Relaxed structures: HgCd2SSe2

In HgCd2SSe2, a fraction x of the S atoms was replaced by Te. Every composition used one cell of 12 atoms with 2 of these sites, and the atoms and the lattice relaxed.

HgCd2SSe2 (Cm), relaxed in r2SCAN (our DFT code):
{"group": "Cm", "cell": {"a": 7.426, "b": 4.291, "c": 10.501, "beta": 90.04}, "sites": [["Cd", "2a", 0.3332, 0, 0.6756], ["Cd", "2a", 0.4999, 0.5, 0.9897], ["Hg", "2a", 0.1669, 0.5, 0.3346], ["S", "2a", 0.3333, 0, 0.9185], ["Se", "2a", 0.0002, 0, 0.243], ["Se", "2a", 0.1666, 0.5, 0.5885]]}

HgCd2SSe2 (Cm), relaxed in PBEsol (our DFT code):
{"group": "Cm", "cell": {"a": 7.362, "b": 4.256, "c": 10.411, "beta": 90.06}, "sites": [["Cd", "2a", 0.3332, 0, 0.6761], ["Cd", "2a", 0.5, 0.5, 0.9894], ["Hg", "2a", 0.1667, 0.5, 0.3344], ["S", "2a", 0.3334, 0, 0.9188], ["Se", "2a", 0.0001, 0, 0.243], ["Se", "2a", 0.1667, 0.5, 0.5883]]}

HgCd2SSe2 (Cm), relaxed in SG4 (VASP):
{"group": "Cm", "cell": {"a": 7.375, "b": 4.263, "c": 10.427, "beta": 90.06}, "sites": [["Cd", "2a", 0, 0, 0.9893], ["Cd", "2a", 0.3335, 0, 0.6762], ["Hg", "2a", 0.1664, 0.5, 0.3343], ["S", "2a", 0.3334, 0, 0.919], ["Se", "2a", 0.1669, 0.5, 0.5882], ["Se", "2a", 0.4998, 0.5, 0.2431]]}

HgCd2SSe2 (Cm), relaxed in r2SCAN+D3(BJ) (our DFT code):
{"group": "Cm", "cell": {"a": 7.386, "b": 4.268, "c": 10.444, "beta": 90.04}, "sites": [["Cd", "2a", 0.3332, 0, 0.6758], ["Cd", "2a", 0.5, 0.5, 0.9895], ["Hg", "2a", 0.1668, 0.5, 0.3346], ["S", "2a", 0.3333, 0, 0.9187], ["Se", "2a", 0.0001, 0, 0.2428], ["Se", "2a", 0.1666, 0.5, 0.5885]]}

HgCd2SSe2 (started in Cm), relaxed in HSE06 (our DFT code):
{"group": "P3m1", "cell": {"a": 4.292, "c": 10.509}, "sites": [["Cd", "1b", "1/3", "2/3", 0.6753], ["Cd", "1c", "2/3", "1/3", 0.9903], ["Hg", "1a", 0, 0, 0.3343], ["S", "1b", "1/3", "2/3", 0.9183], ["Se", "1a", 0, 0, 0.5878], ["Se", "1c", "2/3", "1/3", 0.244]]}

HgCd2SSe2 (started in Cm), relaxed in HSE03 (our DFT code):
{"group": "P3m1", "cell": {"a": 4.297, "c": 10.52}, "sites": [["Cd", "1a", 0, 0, 0.9903], ["Cd", "1c", "2/3", "1/3", 0.6754], ["Hg", "1b", "1/3", "2/3", 0.3343], ["S", "1c", "2/3", "1/3", 0.9183], ["Se", "1a", 0, 0, 0.2439], ["Se", "1b", "1/3", "2/3", 0.5879]]}

Hg2Cd4TeSSe4 (Cm), relaxed in PBEsol (our DFT code):
{"group": "Cm", "cell": {"a": 22.448, "b": 4.335, "c": 7.506, "beta": 109.43}, "sites": [["Cd", "2a", 0.0016, 0.5, 0.4777], ["Cd", "2a", 0.3271, 0.5, 0.4879], ["Cd", "2a", 0.3375, 0, 0.0085], ["Cd", "2a", 0.4994, 0.5, 0.0212], ["Hg", "2a", 0.1632, 0.5, 0.9955], ["Hg", "2a", 0.17, 0, 0.5076], ["S", "2a", 0.4583, 0, 0.1221], ["Se", "2a", 0.1243, 0, 0.1312], ["Se", "2a", 0.1255, 0.5, 0.6218], ["Se", "2a", 0.2907, 0.5, 0.1172], ["Se", "2a", 0.2939, 0, 0.6321], ["Te", "2a", 0.4584, 0.5, 0.6273]]}

Hg2Cd4TeSSe4 (Cm), relaxed in SG4 (VASP):
{"group": "Cm", "cell": {"a": 22.478, "b": 4.34, "c": 7.517, "beta": 109.44}, "sites": [["Cd", "2a", 0.0015, 0.5, 0.4773], ["Cd", "2a", 0.3271, 0.5, 0.4874], ["Cd", "2a", 0.3375, 0, 0.0088], ["Cd", "2a", 0.4995, 0.5, 0.0214], ["Hg", "2a", 0.1628, 0.5, 0.9952], ["Hg", "2a", 0.1703, 0, 0.5083], ["S", "2a", 0.4583, 0, 0.1217], ["Se", "2a", 0.1244, 0, 0.1317], ["Se", "2a", 0.1255, 0.5, 0.6217], ["Se", "2a", 0.2904, 0.5, 0.1167], ["Se", "2a", 0.2941, 0, 0.6323], ["Te", "2a", 0.4585, 0.5, 0.6274]]}

Hg2Cd4TeSSe4 (Cm), relaxed in r2SCAN+D3(BJ) (our DFT code):
{"group": "Cm", "cell": {"a": 22.511, "b": 4.35, "c": 7.526, "beta": 109.42}, "sites": [["Cd", "2a", 0.0018, 0.5, 0.4775], ["Cd", "2a", 0.3269, 0.5, 0.4864], ["Cd", "2a", 0.3373, 0, 0.0089], ["Cd", "2a", 0.4993, 0.5, 0.0211], ["Hg", "2a", 0.1624, 0.5, 0.9951], ["Hg", "2a", 0.171, 0, 0.5099], ["S", "2a", 0.4582, 0, 0.1215], ["Se", "2a", 0.1243, 0, 0.1325], ["Se", "2a", 0.1257, 0.5, 0.6216], ["Se", "2a", 0.2903, 0.5, 0.1161], ["Se", "2a", 0.2945, 0, 0.6325], ["Te", "2a", 0.4584, 0.5, 0.6268]]}

Hg2Cd4TeSSe4 (Cm), relaxed in HSE06 (our DFT code):
{"group": "Cm", "cell": {"a": 22.677, "b": 4.373, "c": 7.578, "beta": 109.48}, "sites": [["Cd", "2a", 0.0018, 0.5, 0.4787], ["Cd", "2a", 0.327, 0.5, 0.4887], ["Cd", "2a", 0.3373, 0, 0.0075], ["Cd", "2a", 0.4995, 0.5, 0.0203], ["Hg", "2a", 0.1638, 0.5, 0.9963], ["Hg", "2a", 0.1696, 0, 0.507], ["S", "2a", 0.4584, 0, 0.1226], ["Se", "2a", 0.1246, 0, 0.1306], ["Se", "2a", 0.1258, 0.5, 0.6226], ["Se", "2a", 0.2909, 0.5, 0.118], ["Se", "2a", 0.2931, 0, 0.631], ["Te", "2a", 0.4582, 0.5, 0.6266]]}

Hg2Cd4TeSSe4 (Cm), relaxed in HSE03 (our DFT code):
{"group": "Cm", "cell": {"a": 22.701, "b": 4.378, "c": 7.586, "beta": 109.47}, "sites": [["Cd", "2a", 0.0017, 0.5, 0.4787], ["Cd", "2a", 0.327, 0.5, 0.4887], ["Cd", "2a", 0.3373, 0, 0.0075], ["Cd", "2a", 0.4995, 0.5, 0.0204], ["Hg", "2a", 0.1638, 0.5, 0.9963], ["Hg", "2a", 0.1696, 0, 0.5069], ["S", "2a", 0.4584, 0, 0.1226], ["Se", "2a", 0.1246, 0, 0.1306], ["Se", "2a", 0.1257, 0.5, 0.6225], ["Se", "2a", 0.2909, 0.5, 0.1181], ["Se", "2a", 0.2931, 0, 0.6311], ["Te", "2a", 0.4582, 0.5, 0.6267]]}

HgCd2TeSe2 (Cm), relaxed in r2SCAN (our DFT code):
{"group": "Cm", "cell": {"a": 7.707, "b": 4.455, "c": 10.888, "beta": 90.05}, "sites": [["Cd", "2a", 0.3332, 0, 0.6531], ["Cd", "2a", 0.4999, 0.5, 0.0135], ["Hg", "2a", 0.1668, 0.5, 0.333], ["Se", "2a", 0.0001, 0, 0.2566], ["Se", "2a", 0.1666, 0.5, 0.5798], ["Te", "2a", 0.3333, 0, 0.914]]}

HgCd2TeSe2 (Cm), relaxed in PBEsol (our DFT code):
{"group": "Cm", "cell": {"a": 7.634, "b": 4.415, "c": 10.795, "beta": 90.07}, "sites": [["Cd", "2a", 0.3331, 0, 0.6535], ["Cd", "2a", 0.4999, 0.5, 0.0134], ["Hg", "2a", 0.1668, 0.5, 0.3328], ["Se", "2a", 0.0002, 0, 0.2565], ["Se", "2a", 0.1666, 0.5, 0.5798], ["Te", "2a", 0.3334, 0, 0.9139]]}

HgCd2TeSe2 (started in Cm), relaxed in HSE06 (our DFT code):
{"group": "P3m1", "cell": {"a": 4.452, "c": 10.902}, "sites": [["Cd", "1a", 0, 0, 0.3463], ["Cd", "1b", "1/3", "2/3", 0.9869], ["Hg", "1c", "2/3", "1/3", 0.6666], ["Se", "1b", "1/3", "2/3", 0.7434], ["Se", "1c", "2/3", "1/3", 0.4208], ["Te", "1a", 0, 0, 0.086]]}

HgCd2TeSe2 (Cm), relaxed in HSE03 (our DFT code):
{"group": "Cm", "cell": {"a": 7.72, "b": 4.459, "c": 10.914, "beta": 90.01}, "sites": [["Cd", "2a", 0.3333, 0, 0.6537], ["Cd", "2a", 0.5, 0.5, 0.0131], ["Hg", "2a", 0.1666, 0.5, 0.3334], ["Se", "2a", 0, 0, 0.2566], ["Se", "2a", 0.1667, 0.5, 0.5793], ["Te", "2a", 0.3334, 0, 0.914]]}
